Relaxed structures: Sr2TiMnO6

In Sr2TiMnO6, a fraction x of the Sr atoms was replaced by Ba. Every composition used one cell of 10 atoms with 2 of these sites, and the atoms and the lattice relaxed.

Ba2TiMnO6 (P4/mmm), spin-polarized, not the ground state, relaxed in PBEsol (VASP):
{"group": "P4/mmm", "cell": {"a": 5.547, "c": 3.965}, "sites": [["Ba", "2f", 0, 0.5, 0], ["Mn", "1b", 0, 0, 0.5], ["O", "1a", 0, 0, 0], ["O", "1c", 0.5, 0.5, 0], ["O", "4k", 0.2462, 0.2462, 0.5], ["Ti", "1d", 0.5, 0.5, 0.5]]}
